Relaxed structures: Mg3Y3Au2Cu

Films of Mg3Y3Au2Cu with (10-10) faces were cut to different thicknesses. Each has the bulk's composition, and bare surfaces. Indices refer to the conventional cell of the ordered crystal (P-62m). The in-plane lattice was held at the bulk's, and all atoms relaxed.

The (10-10) surface of Mg3Y3Au2Cu (P-62m), 6.5 Å film, relaxed in r2SCAN:
9
Lattice="7.5983 0 0 0 3.9967 0 0 0 18.3617" pbc="T T F"
Y 2.118 0 6.7
Au 0.009 1.998 7.165
Mg 4.8 1.998 7.498
Cu 3.782 0 9.181
Y 6.91 0 9.181
Mg 2.049 1.998 9.181
Mg 4.8 1.998 10.864
Au 0.009 1.998 11.196
Y 2.118 0 11.661

The (10-10) surface of Mg3Y3Au2Cu (P-62m), 6.5 Å film, relaxed in PBEsol:
9
Lattice="7.5304 0 0 0 3.9585 0 0 0 18.3617" pbc="T T F"
Y 2.09 0 6.718
Au 0.009 1.979 7.167
Mg 4.764 1.979 7.499
Cu 3.743 0 9.181
Y 6.87 0 9.181
Mg 2.018 1.979 9.181
Mg 4.764 1.979 10.863
Au 0.009 1.979 11.195
Y 2.09 0 11.643

The (10-10) surface of Mg3Y3Au2Cu (P-62m), 13.0 Å film, relaxed in r2SCAN:
18
Lattice="7.5983 0 0 0 3.9967 0 0 0 24.8831" pbc="T T F"
Y 2.076 0 6.636
Au 0.001 1.998 7.167
Mg 4.791 1.998 7.442
Cu 3.785 0 9.061
Y 6.934 0 9.212
Mg 2.015 1.998 9.2
Mg 4.732 1.998 10.709
Au 0.006 1.998 11.362
Y 2.254 0 11.842
Y 6.053 0 13.041
Au 3.805 1.998 13.521
Mg 0.933 1.998 14.174
Y 3.135 0 15.671
Mg 5.814 1.998 15.683
Cu 7.584 0 15.822
Mg 0.992 1.998 17.441
Au 3.801 1.998 17.716
Y 5.875 0 18.247

The (10-10) surface of Mg3Y3Au2Cu (P-62m), 13.0 Å film, relaxed in PBEsol:
18
Lattice="7.5304 0 0 0 3.9585 0 0 0 24.8831" pbc="T T F"
Y 2.051 0 6.689
Au 0.001 1.979 7.196
Mg 4.757 1.979 7.46
Cu 3.752 0 9.086
Y 6.879 0 9.233
Mg 1.984 1.979 9.234
Mg 4.695 1.979 10.731
Au 0.004 1.979 11.372
Y 2.233 0 11.843
Y 5.999 0 13.04
Au 3.769 1.979 13.511
Mg 0.93 1.979 14.152
Mg 5.749 1.979 15.649
Y 3.114 0 15.65
Cu 7.517 0 15.797
Mg 0.991 1.979 17.423
Au 3.766 1.979 17.687
Y 5.816 0 18.194

The (10-10) surface of Mg3Y3Au2Cu (P-62m), 19.6 Å film, relaxed in r2SCAN:
27
Lattice="7.5983 0 0 0 3.9967 0 0 0 31.4044" pbc="T T F"
Y 2.068 0 6.62
Au 7.589 1.998 7.147
Mg 4.782 1.998 7.422
Cu 3.778 0 9.035
Y 6.919 0 9.189
Mg 2.003 1.998 9.188
Mg 4.721 1.998 10.688
Au 7.594 1.998 11.34
Y 2.244 0 11.844
Y 6.054 0 13.019
Au 3.814 1.998 13.517
Mg 0.933 1.998 14.135
Cu 0.017 0 15.702
Y 3.158 0 15.702
Mg 5.801 1.998 15.702
Mg 0.933 1.998 17.27
Au 3.814 1.998 17.887
Y 6.054 0 18.386
Y 2.244 0 19.561
Au 7.594 1.998 20.065
Mg 4.721 1.998 20.716
Y 6.919 0 22.215
Mg 2.003 1.998 22.216
Cu 3.778 0 22.37
Mg 4.782 1.998 23.982
Au 7.589 1.998 24.257
Y 2.068 0 24.784

The (10-10) surface of Mg3Y3Au2Cu (P-62m), 19.6 Å film, relaxed in PBEsol:
27
Lattice="7.5304 0 0 0 3.9585 0 0 0 31.4044" pbc="T T F"
Y 2.042 0 6.705
Au 7.522 1.979 7.206
Mg 4.749 1.979 7.47
Cu 3.746 0 9.089
Y 6.867 0 9.24
Mg 1.974 1.979 9.25
Mg 4.687 1.979 10.741
Au 7.527 1.979 11.379
Y 2.226 0 11.872
Y 6 0 13.047
Au 3.775 1.979 13.536
Mg 0.929 1.979 14.137
Cu 0.012 0 15.702
Y 3.125 0 15.702
Mg 5.733 1.979 15.702
Mg 0.929 1.979 17.267
Au 3.775 1.979 17.869
Y 6 0 18.357
Y 2.226 0 19.532
Au 7.527 1.979 20.026
Mg 4.687 1.979 20.664
Y 6.867 0 22.164
Mg 1.974 1.979 22.154
Cu 3.746 0 22.316
Mg 4.749 1.979 23.934
Au 7.522 1.979 24.198
Y 2.042 0 24.7
